Relaxed structures from a DFT study of B on As's site in As2Se3 (C2/m)

They can include metastable forms and reference structures, such as a clean host or a free molecule. Learned potentials proposed many of the starting structures, and made any amorphous part.

A periodic cell (As19BSe30, charge -2), relaxed in r2SCAN+rVV10:
50
Lattice="-0.8078 0 9.4708 6.8407 -9.333 0.0162 6.8407 9.333 0.0162" pbc="T T T"
Se 11.891 -0.002 0.313
Se 5.06 -5.61 0.367
Se 4.955 -1.875 0.415
Se 4.946 1.886 0.415
Se 5.053 5.616 0.374
As 9.548 -3.721 1.299
As 2.654 -1.89 1.324
As 9.544 0.007 1.327
As 2.639 1.89 1.33
As 9.561 3.731 1.292
Se 7.029 -3.801 2.682
Se 7.062 0.016 2.669
Se 7.04 3.818 2.688
Se 6.949 -7.736 2.886
Se 6.947 7.716 2.897
Se 3.37 -3.7 3.203
Se 10.209 -1.882 3.235
B 1.14 -0.008 3.206
Se 3.105 -0.001 3.197
Se 10.221 1.888 3.235
Se 3.349 3.707 3.203
As 7.946 -1.878 3.989
As 7.962 1.908 3.995
As 7.955 -5.545 4.066
As 7.978 5.566 4.073
As 4.988 -5.562 5.528
As 4.939 -1.853 5.511
As 11.752 -0.013 5.485
As 4.929 1.868 5.51
As 4.96 5.556 5.521
Se 9.535 -3.766 6.293
Se 2.667 -1.853 6.328
Se 9.513 0.001 6.329
Se 2.658 1.86 6.333
Se 9.56 3.771 6.291
Se 5.836 -7.481 6.814
Se 5.901 -3.612 6.837
Se 5.878 0.016 6.824
Se 5.888 3.637 6.838
Se 5.831 7.47 6.818
As 3.349 -3.723 8.162
As 10.222 -1.864 8.201
As 3.317 0.007 8.211
As 10.238 1.861 8.198
As 3.335 3.732 8.173
Se 7.866 -5.542 9.1
Se 1.022 0 9.091
Se 7.877 5.541 9.092
Se 7.868 -1.855 9.179
Se 7.877 1.864 9.174

A periodic cell (As19BSe30), relaxed in r2SCAN+rVV10 with forces of up to 0.12 eV/Å left:
50
Lattice="-0.8078 0 9.4708 6.8407 -9.333 0.0162 6.8407 9.333 0.0162" pbc="T T T"
Se 5.043 -5.62 0.341
Se 11.881 -0.003 0.301
Se 5.044 5.628 0.338
Se 4.979 -1.869 0.375
Se 4.978 1.875 0.366
As 9.543 -3.735 1.322
As 2.693 -1.857 1.294
As 2.691 1.855 1.308
As 9.544 3.744 1.328
As 9.505 0.002 1.351
Se 7.12 0.004 2.726
Se 7.109 -3.813 2.79
Se 7.103 3.817 2.784
Se 6.998 -7.672 2.952
Se 6.987 7.68 2.973
Se 3.452 -3.666 3.198
Se 3.127 0.002 3.235
Se 3.462 3.667 3.204
Se 10.272 -1.885 3.29
B 1.169 0.001 3.251
Se 10.272 1.893 3.289
As 8.044 -1.895 4.121
As 8.04 1.905 4.114
As 8.131 -5.657 4.168
As 8.121 5.666 4.168
As 4.816 -5.606 5.41
As 11.553 0.002 5.41
As 4.803 5.606 5.402
As 4.882 -1.854 5.469
As 4.869 1.857 5.463
Se 9.413 -3.768 6.299
Se 2.612 -1.839 6.318
Se 2.603 1.837 6.328
Se 9.423 3.769 6.308
Se 9.366 0.004 6.35
Se 5.739 -7.466 6.785
Se 5.837 -3.725 6.779
Se 5.831 3.724 6.766
Se 5.73 7.463 6.786
Se 5.833 0.002 6.862
As 3.324 -3.739 8.141
As 3.318 3.737 8.144
As 10.202 -1.849 8.24
As 3.337 0.004 8.193
As 10.199 1.85 8.244
Se 1.013 0.003 9.123
Se 7.867 -5.536 9.156
Se 7.87 5.54 9.153
Se 7.827 -1.856 9.271
Se 7.83 1.854 9.264

A periodic cell (As19BSe30, charge -1, net moment 1 μB), relaxed in r2SCAN+rVV10 with forces of up to 0.16 eV/Å left:
50
Lattice="-0.8078 0 9.4708 6.8407 -9.333 0.0162 6.8407 9.333 0.0162" pbc="T T T"
Se 11.85 0 0.316
Se 5.028 -5.638 0.375
Se 4.971 -1.87 0.4
Se 4.973 1.88 0.4
Se 5.021 5.64 0.373
As 9.538 -3.734 1.336
As 2.682 -1.864 1.315
As 2.68 1.866 1.317
As 9.546 3.742 1.338
As 9.505 0.003 1.361
Se 7.07 0.007 2.719
Se 7.056 -3.81 2.757
Se 7.066 3.819 2.762
Se 6.947 -7.703 2.892
Se 6.948 7.696 2.914
Se 3.397 -3.675 3.211
B 1.13 -0.001 3.192
Se 3.095 0.001 3.215
Se 3.389 3.678 3.211
Se 10.227 -1.887 3.26
Se 10.233 1.893 3.261
As 8.021 -5.631 4.096
As 7.992 -1.888 4.072
As 7.998 1.897 4.075
As 8.034 5.635 4.109
As 4.885 -5.596 5.468
As 4.944 -1.851 5.501
As 11.635 -0.001 5.458
As 4.934 1.853 5.499
As 4.871 5.595 5.465
Se 9.466 -3.774 6.31
Se 2.659 -1.845 6.33
Se 2.65 1.844 6.326
Se 9.48 3.776 6.309
Se 9.418 0.003 6.355
Se 5.779 -7.483 6.807
Se 5.868 -3.697 6.815
Se 5.861 3.704 6.808
Se 5.774 7.479 6.807
Se 5.886 0.005 6.881
As 3.332 -3.729 8.167
As 10.193 -1.855 8.229
As 3.353 0.006 8.184
As 10.196 1.856 8.233
As 3.325 3.727 8.167
Se 7.872 -5.545 9.133
Se 1.046 -0.002 9.116
Se 7.879 5.547 9.128
Se 7.849 -1.858 9.241
Se 7.854 1.864 9.238

A periodic cell (As19BSe30, charge -2), relaxed in r2SCAN+rVV10:
50
Lattice="-0.8078 0 9.4708 6.8407 -9.333 0.0162 6.8407 9.333 0.0162" pbc="T T T"
Se 4.853 1.585 0.074
Se 5.021 -5.589 0.217
Se 5.069 -1.977 0.333
Se 11.896 0.007 0.254
Se 5.042 5.68 0.294
As 9.537 -3.701 1.189
As 2.826 -1.857 1.278
As 9.646 0.172 1.49
As 2.642 1.969 1.458
As 9.402 3.634 1.544
Se 7.122 -7.403 2.718
Se 7.051 3.598 2.724
Se 7.089 -3.726 2.776
Se 7.097 -0.083 2.796
Se 7.127 7.538 2.886
Se 10.475 1.882 3.03
Se 3.489 -3.766 3.223
Se 3.529 0.055 3.166
Se 3.481 3.686 3.153
Se 10.399 -1.885 3.333
As 8.079 -5.552 4.093
As 1.307 0.024 4.116
As 8.144 -1.879 4.184
As 7.675 1.837 4.256
As 8.258 5.85 4.396
As 5.346 1.8 5.247
As 4.804 -1.836 5.286
As 4.831 5.614 5.324
As 4.688 -5.583 5.389
As 11.516 -0.004 5.355
Se 2.469 -1.835 6.072
Se 9.451 -3.817 6.235
Se 9.326 -0.024 6.297
Se 9.305 3.711 6.309
Se 2.497 1.727 6.606
Se 5.798 7.461 6.638
Se 5.683 -7.433 6.715
Se 5.747 -3.692 6.656
Se 5.817 -0.113 6.7
Se 5.841 3.68 6.771
As 3.367 3.687 8.017
As 10.17 -1.821 8.229
As 10.165 1.928 8.185
As 3.325 -3.744 8.32
B 2.617 0.899 8.351
Se 7.874 -1.936 9.109
Se 1.082 -0.045 9.082
Se 7.857 -5.54 9.228
Se 7.837 5.668 9.24
Se 7.839 1.812 9.281

A periodic cell (As19BSe30), relaxed in r2SCAN+rVV10:
50
Lattice="-0.8078 0 9.4708 6.8407 -9.333 0.0162 6.8407 9.333 0.0162" pbc="T T T"
Se 5.039 -5.546 0.28
Se 5.167 -1.76 0.328
Se 5.167 1.759 0.327
Se 5.042 5.546 0.278
Se 11.893 0.001 0.433
As 2.839 -1.839 1.246
As 2.84 1.839 1.249
As 9.442 -3.706 1.361
As 9.546 0.003 1.372
As 9.444 3.71 1.359
Se 7.072 -3.691 2.577
Se 7.003 0 2.606
Se 7.069 3.69 2.577
Se 7.114 -7.458 2.734
Se 7.113 7.455 2.733
Se 3.542 -3.694 3.21
Se 3.481 -0.002 3.164
Se 3.545 3.69 3.216
Se 10.184 -1.862 3.29
Se 10.184 1.864 3.283
As 7.867 -1.877 3.978
As 1.216 -0.002 4.034
As 7.868 1.878 3.977
As 8.179 -5.791 4.222
As 8.177 5.785 4.217
As 4.826 -5.609 5.372
As 4.565 -1.89 5.392
As 11.722 -0.005 5.445
As 4.568 1.892 5.384
As 4.822 5.608 5.37
Se 2.29 -1.968 6.108
Se 2.293 1.963 6.105
Se 9.442 -3.696 6.378
Se 9.512 0.001 6.373
Se 9.444 3.695 6.376
Se 5.731 -3.71 6.665
Se 5.726 3.711 6.663
Se 5.859 -7.462 6.758
Se 5.86 7.458 6.759
Se 5.039 0.001 7.12
As 3.295 -3.888 8.129
As 3.295 3.885 8.133
As 10.253 -1.825 8.237
As 10.254 1.821 8.236
Se 1.75 -0.001 8.82
B 3.812 -0.001 8.828
Se 7.869 -5.56 9.215
Se 7.916 -1.847 9.177
Se 7.917 1.839 9.175
Se 7.869 5.559 9.207

A periodic cell (As19BSe30, charge -1, atomic moments summing to 0.6 μB), relaxed in r2SCAN+rVV10:
50
Lattice="-0.8078 0 9.4708 6.8407 -9.333 0.0162 6.8407 9.333 0.0162" pbc="T T T"
Se 4.849 1.606 0.07
Se 4.99 -5.613 0.273
Se 5.074 -1.96 0.344
Se 11.879 0.031 0.3
Se 5.044 5.639 0.288
As 9.539 -3.707 1.223
As 2.846 -1.837 1.32
As 9.589 0.134 1.442
As 2.646 1.937 1.417
As 9.344 3.708 1.469
Se 7.074 -7.416 2.715
Se 7.083 -3.728 2.725
Se 7.01 3.615 2.675
Se 7.076 -0.089 2.753
Se 7.129 7.543 2.895
Se 10.28 1.864 3.144
Se 3.483 -3.747 3.189
Se 3.515 0.061 3.158
Se 3.445 3.668 3.178
Se 10.377 -1.89 3.314
As 8.032 -5.566 4.075
As 8.116 -1.898 4.137
As 1.276 0.042 4.119
As 7.763 1.861 4.126
As 8.274 5.876 4.406
As 4.825 -1.856 5.318
As 5.29 1.81 5.346
As 4.831 5.622 5.33
As 4.746 -5.593 5.402
As 11.555 0.003 5.371
Se 2.478 -1.835 6.073
Se 9.456 -3.786 6.263
Se 9.356 -0.025 6.312
Se 9.349 3.692 6.277
Se 2.582 1.732 6.532
Se 5.712 -7.444 6.747
Se 5.757 -3.698 6.708
Se 5.822 -0.118 6.738
Se 5.797 7.461 6.661
Se 5.864 3.698 6.787
As 3.372 3.774 8.066
As 10.168 -1.799 8.224
As 10.153 1.915 8.181
B 2.653 0.926 8.298
As 3.35 -3.746 8.354
Se 1.11 -0.014 9.039
Se 7.878 -1.917 9.142
Se 7.871 -5.533 9.188
Se 7.828 1.816 9.251
Se 7.832 5.633 9.261

A periodic cell (As19BSe30, charge -2), relaxed in r2SCAN+rVV10:
50
Lattice="-0.8078 0 9.4708 6.8407 -9.333 0.0162 6.8407 9.333 0.0162" pbc="T T T"
Se 5.021 -5.594 0.2
Se 5.06 5.573 0.224
Se 5.22 -1.729 0.267
Se 5.136 1.814 0.294
Se 11.886 -0.039 0.39
As 2.924 -1.815 1.191
As 2.813 1.915 1.157
As 9.359 3.672 1.221
As 9.459 -3.623 1.518
As 9.575 -0.187 1.558
Se 7.025 -3.762 2.549
Se 7.049 3.611 2.521
Se 6.927 -0.046 2.595
Se 7.146 -7.524 2.793
Se 7.214 7.442 2.835
Se 10.265 -1.916 3.149
Se 3.556 3.68 3.142
Se 3.589 -0.025 3.204
Se 3.742 -3.687 3.254
Se 10.152 1.811 3.324
As 7.804 1.863 3.95
As 7.189 -1.946 4.118
As 1.329 -0.043 4.109
As 8.22 -5.82 4.221
As 8.299 5.852 4.413
As 4.72 -2.065 4.878
As 4.825 -5.721 5.292
As 11.452 -0.043 5.416
As 4.794 5.606 5.415
As 4.64 1.806 5.497
Se 2.336 1.947 6.106
Se 2.124 -2.044 6.18
Se 9.367 -3.715 6.349
Se 9.439 3.673 6.315
Se 9.277 -0.02 6.434
Se 5.742 -3.806 6.507
Se 5.791 -7.584 6.67
Se 5.736 3.768 6.706
Se 5.672 7.511 6.791
Se 5.085 -0.001 7.099
As 3.293 -3.85 7.938
As 3.269 3.93 8.139
As 10.151 -1.828 8.229
As 10.216 1.811 8.287
Se 1.795 -0.065 8.781
B 3.867 0.049 8.78
Se 7.878 1.917 9.139
Se 7.845 -5.651 9.188
Se 7.899 5.592 9.185
Se 7.822 -1.864 9.266

A periodic cell (As19BSe30, charge -2), relaxed in r2SCAN+rVV10:
50
Lattice="-0.8078 0 9.4708 6.8407 -9.333 0.0162 6.8407 9.333 0.0162" pbc="T T T"
Se 11.962 0.031 0.31
Se 5.109 5.574 0.269
Se 5.084 -5.551 0.397
Se 4.859 -1.792 0.546
As 9.699 -3.844 1.236
As 9.639 -0.042 1.298
As 2.52 1.74 1.38
As 9.325 3.672 1.395
As 2.591 -2.003 1.536
Se 6.997 3.455 2.42
Se 7.142 -7.291 2.563
Se 7.109 -0.086 2.63
Se 6.832 7.376 2.645
Se 7.091 -3.664 2.653
Se 3.505 3.775 3.107
Se 10.339 -1.85 3.225
Se 3.265 -3.706 3.287
Se 3.232 -0.125 3.324
Se 10.226 1.932 3.268
As 7.919 1.853 3.943
As 8.07 -5.579 3.982
As 8.047 -1.895 4.03
As 1.144 -0.711 4.395
As 7.99 6.108 4.36
As 4.928 1.864 5.283
As 4.761 5.582 5.31
As 11.667 0.073 5.358
As 4.965 -5.447 5.531
As 4.888 -1.742 5.689
Se 2.628 1.936 6.07
Se 9.438 -3.705 6.321
Se 9.521 0.076 6.332
Se 9.546 3.854 6.343
Se 6.091 0.11 6.602
Se 5.863 3.688 6.61
Se 5.932 -7.379 6.706
Se 5.808 7.464 6.654
Se 2.833 -1.291 6.944
Se 5.915 -3.614 6.966
As 3.327 3.365 8.012
As 10.252 -1.901 8.137
As 3.347 -3.796 8.346
As 10.318 1.936 8.253
B 3.103 -0.347 8.797
Se 7.943 -5.693 9.133
Se 7.961 -1.813 9.139
Se 7.985 1.861 9.135
Se 1.082 -0.074 9.213
Se 7.83 5.541 9.2
Se 4.147 1.338 9.325

A periodic cell (As19BSe30, charge -1, atomic moments summing to 0.7 μB), relaxed in r2SCAN+rVV10:
50
Lattice="-0.8078 0 9.4708 6.8407 -9.333 0.0162 6.8407 9.333 0.0162" pbc="T T T"
Se 11.935 0.033 0.297
Se 5.077 5.576 0.281
Se 5.086 -5.555 0.386
Se 4.912 -1.783 0.499
As 9.667 -3.801 1.269
As 9.601 -0.042 1.294
As 2.518 1.775 1.381
As 9.415 3.657 1.4
As 2.632 -2.011 1.472
Se 7.045 3.512 2.519
Se 6.887 7.351 2.546
Se 7.149 -7.302 2.6
Se 7.111 -0.05 2.64
Se 7.093 -3.663 2.672
Se 3.503 3.793 3.126
Se 3.326 -3.732 3.238
Se 10.325 -1.851 3.171
Se 3.252 -0.112 3.339
Se 10.271 1.917 3.269
As 8.079 -5.574 4.027
As 8.051 -1.882 4.029
As 7.971 1.852 3.987
As 7.998 5.98 4.211
As 1.177 -0.762 4.331
As 4.882 1.884 5.29
As 11.698 0.058 5.415
As 4.751 5.589 5.355
As 4.948 -5.471 5.517
As 4.849 -1.729 5.676
Se 2.598 1.933 6.094
Se 9.403 -3.7 6.326
Se 9.518 0.067 6.333
Se 9.536 3.867 6.344
Se 6.069 0.102 6.585
Se 5.826 3.701 6.636
Se 5.921 -7.388 6.735
Se 5.8 7.449 6.729
Se 5.901 -3.612 6.938
Se 2.807 -1.291 6.936
As 3.289 3.389 8.025
As 10.244 -1.906 8.152
As 10.285 1.91 8.237
As 3.368 -3.781 8.314
B 3.126 -0.333 8.795
Se 7.945 1.879 9.13
Se 7.894 -5.705 9.158
Se 7.919 -1.81 9.156
Se 1.101 -0.073 9.227
Se 7.864 5.538 9.216
Se 4.156 1.366 9.303

A periodic cell (As39BSe60, charge -2), relaxed in r2SCAN+rVV10:
100
Lattice="-13.6814 0 -0.0324 -6.0329 9.333 -9.487 -6.0329 -9.333 -9.487" pbc="T T T"
Se -13.924 0.042 -18.688
As -16.256 -0.051 -17.688
Se -12.021 -1.887 -16.419
Se -11.899 2.052 -16.324
Se -18.702 -0.051 -16.242
Se -15.48 -1.918 -15.861
Se -22.418 -0.099 -15.805
Se -15.448 1.814 -15.822
As -17.697 -1.915 -14.859
As -17.676 1.776 -14.853
As -10.942 3.722 -14.895
As -10.846 -3.168 -14.707
As -10.845 -0.645 -14.693
As -20.923 1.876 -13.704
As -14.127 -3.778 -13.618
As -14.05 -0.019 -13.617
As -14.068 3.692 -13.548
As -20.924 -1.717 -13.32
Se -9.524 1.933 -12.866
Se -16.355 -3.731 -12.666
Se -16.286 -0.034 -12.714
Se -16.334 3.667 -12.669
Se -9.537 -5.458 -12.649
Se -9.544 5.581 -12.623
Se -13.082 -1.908 -12.262
Se -19.74 0.133 -12.315
Se -19.96 3.712 -12.339
Se -13.107 -5.609 -12.237
Se -13.044 1.821 -12.229
Se -13.147 5.588 -12.205
Se -19.941 -3.672 -12.084
Se -9.29 -1.286 -12.024
As -8.892 3.502 -11.008
As -8.784 -7.46 -10.807
As -15.625 -1.886 -10.845
As -8.731 7.402 -10.786
As -15.571 -5.646 -10.697
As -8.8 -3.748 -10.659
As -15.543 1.888 -10.699
As -15.623 5.513 -10.74
B -8.989 -0.405 -10.166
Se -17.908 -1.819 -9.882
Se -11.112 3.602 -9.884
Se -11.116 -7.48 -9.817
Se -17.928 -5.579 -9.808
Se -17.896 1.849 -9.844
Se -17.994 5.554 -9.846
Se -11.078 7.424 -9.825
Se -11.144 -3.762 -9.71
Se -11.016 -0.153 -9.694
Se -8.042 1.352 -9.598
Se -14.72 -7.51 -9.188
Se -14.712 3.75 -9.177
Se -7.886 5.566 -9.189
Se -7.913 -5.581 -9.133
Se -14.727 -3.764 -9.127
Se -14.718 0.001 -9.121
Se -14.779 7.444 -9.149
Se -8.011 -1.838 -9.003
As -17.067 -3.759 -8.158
As -17.054 0.007 -8.202
As -10.218 1.77 -8.233
As -10.146 5.544 -8.214
As -17.095 7.437 -8.202
As -17.316 -7.509 -8.089
As -10.272 -5.686 -8.148
As -17.304 3.743 -8.089
As -10.308 -2.01 -7.927
Se -5.924 3.495 -6.961
Se -5.851 -3.655 -6.76
Se -5.861 -0.065 -6.754
Se -12.618 1.843 -6.76
Se -12.658 -5.663 -6.684
Se -12.684 5.559 -6.716
Se -12.682 -1.926 -6.559
Se -16.323 -5.559 -6.372
Se -16.392 5.683 -6.356
Se -16.286 -1.849 -6.291
Se -16.352 1.908 -6.292
Se -9.382 3.72 -6.336
Se -9.439 -3.827 -6.237
Se -9.44 -0.039 -6.245
As -4.983 1.882 -5.456
As -4.891 -1.862 -5.382
As -11.628 3.71 -5.412
As -11.637 -3.818 -5.198
As -11.633 -0.017 -5.234
As -14.985 -3.733 -4.169
As -15.01 0.039 -4.157
As -8.155 -1.893 -4.122
As -8.092 1.851 -4.087
As -14.945 3.858 -4.07
Se -10.408 -1.894 -3.249
Se -10.335 1.883 -3.174
Se -3.521 0.029 -3.147
Se -13.961 -1.861 -2.806
Se -13.973 1.933 -2.786
Se -7.133 -0.042 -2.741
As -9.605 0.063 -1.248
Se -11.976 0.057 -0.347

A periodic cell (As39BSe60), relaxed in r2SCAN+rVV10:
100
Lattice="-13.6814 0 -0.0324 -6.0329 9.333 -9.487 -6.0329 -9.333 -9.487" pbc="T T T"
Se -13.887 -0.003 -18.62
As -16.241 0 -17.664
Se -11.826 -1.889 -16.203
Se -18.689 0.001 -16.235
Se -11.83 1.89 -16.207
Se -22.293 -0.001 -15.873
Se -15.45 -1.886 -15.836
Se -15.449 1.888 -15.837
As -17.682 -1.892 -14.884
As -10.851 0.001 -14.876
As -17.68 1.887 -14.885
As -10.742 -3.624 -14.733
As -10.75 3.62 -14.733
As -14.157 0.001 -13.678
As -21.15 1.884 -13.666
As -14.113 -3.75 -13.647
As -21.144 -1.87 -13.642
As -14.108 3.749 -13.647
Se -9.735 -1.956 -12.87
Se -9.734 1.959 -12.876
Se -9.503 -5.631 -12.651
Se -16.345 -3.74 -12.714
Se -16.379 -0.001 -12.721
Se -16.342 3.739 -12.714
Se -9.509 5.626 -12.646
Se -20.011 3.718 -12.353
Se -13.109 -5.606 -12.269
Se -20.01 -3.716 -12.345
Se -13.119 -1.856 -12.304
Se -13.119 1.853 -12.306
Se -13.103 5.6 -12.267
Se -20.666 0 -11.887
As -8.806 -3.807 -10.884
As -8.801 3.802 -10.888
As -8.716 -7.505 -10.792
As -15.565 -5.575 -10.807
As -15.548 -1.885 -10.832
As -15.546 1.882 -10.832
As -15.564 5.565 -10.809
As -8.719 7.498 -10.79
Se -10.4 -0.001 -10.185
B -8.322 -0.005 -10.183
Se -11.087 -3.748 -9.853
Se -11.084 3.75 -9.857
Se -11.054 -7.477 -9.837
Se -17.915 -5.573 -9.842
Se -17.885 -1.871 -9.841
Se -17.884 1.862 -9.843
Se -17.914 5.576 -9.841
Se -11.058 7.478 -9.838
Se -14.706 -7.471 -9.211
Se -7.875 -5.519 -9.219
Se -14.678 -3.73 -9.24
Se -7.786 -1.749 -9.186
Se -14.659 -0.001 -9.224
Se -7.782 1.741 -9.189
Se -14.676 3.727 -9.238
Se -7.876 5.517 -9.218
Se -14.703 7.466 -9.211
As -10.121 -1.823 -8.278
As -10.122 1.829 -8.283
As -17.041 -7.472 -8.222
As -10.216 -5.574 -8.212
As -17.103 -3.711 -8.203
As -16.991 0.001 -8.214
As -17.101 3.716 -8.195
As -10.217 5.579 -8.212
As -17.038 7.468 -8.221
Se -5.815 -0.004 -6.855
Se -5.781 3.677 -6.855
Se -12.65 -5.58 -6.793
Se -5.779 -3.684 -6.849
Se -12.666 -1.846 -6.798
Se -12.664 1.848 -6.793
Se -12.648 5.579 -6.796
Se -9.401 -3.696 -6.395
Se -9.419 -0.001 -6.372
Se -9.4 3.7 -6.394
Se -16.198 -5.624 -6.294
Se -16.271 -1.861 -6.328
Se -16.272 1.858 -6.331
Se -16.199 5.619 -6.311
As -4.888 -1.876 -5.477
As -4.89 1.867 -5.482
As -11.644 -3.689 -5.445
As -11.656 -0.002 -5.416
As -11.64 3.687 -5.442
As -14.921 -3.707 -4.181
As -14.911 3.711 -4.18
As -8.071 -1.865 -4.148
As -14.896 0.002 -4.142
As -8.074 1.861 -4.148
Se -10.313 -1.866 -3.245
Se -10.315 1.86 -3.244
Se -3.442 -0.003 -3.14
Se -13.897 -1.868 -2.784
Se -7.081 -0.003 -2.763
Se -13.893 1.869 -2.785
As -9.542 -0.008 -1.371
Se -11.881 0.001 -0.353

A periodic cell (As39BSe60, charge -1, atomic moments summing to 0.6 μB), relaxed in r2SCAN+rVV10:
100
Lattice="-13.6814 0 -0.0324 -6.0329 9.333 -9.487 -6.0329 -9.333 -9.487" pbc="T T T"
Se -13.862 0.007 -18.655
As -16.176 0.071 -17.549
Se -11.842 1.894 -16.288
Se -18.66 -0.012 -16.196
Se -11.76 -1.814 -16.05
Se -15.407 1.895 -15.872
Se -15.368 -1.837 -15.758
Se -22.246 0.057 -15.847
As -10.882 3.736 -14.908
As -17.578 -1.856 -14.779
As -10.81 0.088 -14.839
As -17.92 1.88 -14.773
As -10.553 -3.491 -14.469
As -20.863 -1.86 -13.686
As -14.056 -3.739 -13.618
As -14.104 0.01 -13.607
As -20.457 1.814 -13.619
As -14.137 3.733 -13.563
Se -9.504 -1.846 -12.839
Se -9.503 -5.642 -12.706
Se -16.302 -3.744 -12.708
Se -16.346 -0.005 -12.701
Se -16.377 3.718 -12.648
Se -9.465 5.547 -12.645
Se -9.465 1.742 -12.442
Se -19.919 -3.72 -12.3
Se -13.071 -1.866 -12.255
Se -13.069 -5.615 -12.233
Se -19.871 -0.107 -12.229
Se -13.137 1.88 -12.194
Se -19.863 3.714 -12.169
Se -13.127 5.59 -12.21
As -8.733 -7.496 -10.782
As -15.54 -5.631 -10.811
As -15.573 -1.847 -10.795
As -15.567 1.908 -10.765
As -8.717 3.774 -10.832
As -8.673 -3.738 -10.691
B -9.442 0.94 -10.675
As -15.596 5.535 -10.698
As -8.723 7.473 -10.747
Se -17.876 -5.6 -9.864
Se -11.014 0.043 -9.928
Se -11.065 -7.485 -9.758
Se -11.024 -3.695 -9.827
Se -17.88 -1.899 -9.841
Se -17.94 1.832 -9.79
Se -11.053 3.793 -9.764
Se -11.046 7.445 -9.8
Se -17.956 5.584 -9.737
Se -8.05 1.582 -9.411
Se -14.687 -7.485 -9.187
Se -7.854 -5.627 -9.186
Se -14.678 -3.726 -9.172
Se -7.813 -1.965 -9.175
Se -14.7 0.005 -9.165
Se -14.698 3.726 -9.19
Se -7.83 5.611 -9.141
Se -14.704 7.431 -9.143
As -17.025 -7.468 -8.195
As -16.999 -3.754 -8.219
As -10.049 -1.893 -8.247
As -17.041 0.006 -8.178
As -10.192 5.633 -8.205
As -10.197 -5.66 -8.106
As -10.251 1.887 -8.062
As -17.238 3.717 -8.094
As -17.032 7.483 -8.118
Se -12.673 -5.596 -6.75
Se -5.831 -3.765 -6.776
Se -5.819 -0.096 -6.754
Se -5.811 3.597 -6.781
Se -12.665 -1.86 -6.698
Se -12.637 1.877 -6.693
Se -12.593 5.612 -6.697
Se -16.269 -5.638 -6.33
Se -9.429 -3.726 -6.304
Se -16.25 -1.92 -6.291
Se -9.399 0.008 -6.3
Se -16.287 1.817 -6.326
Se -9.375 3.697 -6.315
Se -16.187 5.595 -6.311
As -11.652 -3.702 -5.355
As -4.836 -1.913 -5.386
As -4.879 1.845 -5.394
As -11.623 -0.045 -5.33
As -11.603 3.758 -5.337
As -14.886 -3.761 -4.128
As -8.09 -1.892 -4.099
As -14.949 -0.029 -4.135
As -8.05 1.835 -4.101
As -14.911 3.717 -4.143
Se -10.341 -1.861 -3.215
Se -3.483 -0.045 -3.146
Se -10.289 1.856 -3.15
Se -13.899 -1.893 -2.779
Se -13.929 1.843 -2.759
Se -7.072 -0.038 -2.727
As -9.558 -0.041 -1.31
Se -11.877 -0.031 -0.327

A periodic cell (As39BSe60, charge -2), relaxed in r2SCAN+rVV10:
100
Lattice="-13.6814 0 -0.0324 -6.0329 9.333 -9.487 -6.0329 -9.333 -9.487" pbc="T T T"
Se -13.824 0.016 -18.6
As -16.139 -0.111 -17.492
Se -18.746 0.037 -16.357
Se -11.778 1.922 -16.171
Se -11.712 -1.845 -16.066
Se -15.395 -1.884 -15.899
Se -22.198 0.049 -15.852
Se -15.447 1.869 -15.77
As -17.702 1.887 -14.926
As -18.482 -1.893 -14.844
As -10.745 0.068 -14.808
As -10.7 3.687 -14.751
As -10.573 -3.447 -14.477
As -20.95 -2.037 -14.066
As -14.107 -3.699 -13.595
As -14.255 0.027 -13.642
As -14.116 3.777 -13.648
As -21.004 1.825 -13.482
Se -9.618 2.006 -12.852
Se -9.89 -1.918 -12.754
Se -16.34 -3.702 -12.69
Se -16.451 0.02 -12.651
Se -16.335 3.767 -12.695
Se -9.461 -5.625 -12.642
Se -9.444 5.666 -12.633
Se -19.956 -3.767 -12.48
Se -13.133 1.846 -12.301
Se -19.921 3.787 -12.263
Se -13.101 5.627 -12.297
Se -13.099 -5.551 -12.235
Se -13.234 -1.794 -12.195
Se -20.596 0.038 -11.839
As -8.802 -3.725 -11.037
As -15.598 -1.831 -10.874
As -15.559 -5.526 -10.833
As -15.526 1.913 -10.824
As -8.778 3.86 -10.849
As -15.532 5.559 -10.779
As -8.681 -7.497 -10.717
As -8.658 7.517 -10.742
Se -10.355 0.018 -10.194
B -8.257 0.075 -10.189
Se -17.908 -5.59 -9.86
Se -11.02 -3.727 -9.851
Se -17.899 1.936 -9.852
Se -11.049 3.733 -9.889
Se -11.005 -7.417 -9.839
Se -17.956 -1.832 -9.822
Se -17.903 5.613 -9.818
Se -10.978 7.496 -9.778
Se -14.645 3.736 -9.27
Se -14.668 -7.424 -9.226
Se -7.84 -5.514 -9.238
Se -14.699 -3.687 -9.232
Se -7.734 -1.686 -9.209
Se -14.67 0.016 -9.217
Se -7.8 1.817 -9.172
Se -7.781 5.573 -9.231
Se -14.651 7.496 -9.209
As -10.149 1.911 -8.362
As -10.181 -5.577 -8.302
As -10.041 -1.767 -8.289
As -16.99 -7.401 -8.235
As -17.085 -3.687 -8.205
As -17.011 -0.032 -8.212
As -17.219 3.691 -8.234
As -16.985 7.543 -8.176
As -10.084 5.733 -8.045
Se -5.774 3.646 -6.924
Se -12.645 5.551 -6.928
Se -12.619 -5.565 -6.816
Se -5.802 -3.682 -6.824
Se -12.624 -1.826 -6.813
Se -5.829 -0.024 -6.833
Se -12.656 1.884 -6.771
Se -16.19 -5.56 -6.382
Se -9.351 -3.673 -6.358
Se -16.288 -1.849 -6.394
Se -9.359 3.717 -6.385
Se -9.396 0.035 -6.341
Se -16.304 1.852 -6.33
Se -16.007 5.681 -6.198
As -11.595 -3.668 -5.468
As -4.9 -1.868 -5.476
As -4.913 1.906 -5.502
As -11.6 3.731 -5.471
As -11.624 0.015 -5.425
As -8.112 -1.842 -4.183
As -14.88 3.629 -4.198
As -14.83 -3.708 -4.119
As -14.879 -0.003 -4.105
As -8.049 1.89 -4.117
Se -10.313 -1.831 -3.224
Se -10.293 1.894 -3.234
Se -3.42 0.013 -3.13
Se -13.825 -1.852 -2.771
Se -7.074 0.013 -2.758
Se -13.84 1.84 -2.77
As -9.497 0.008 -1.369
Se -11.844 -0.026 -0.311
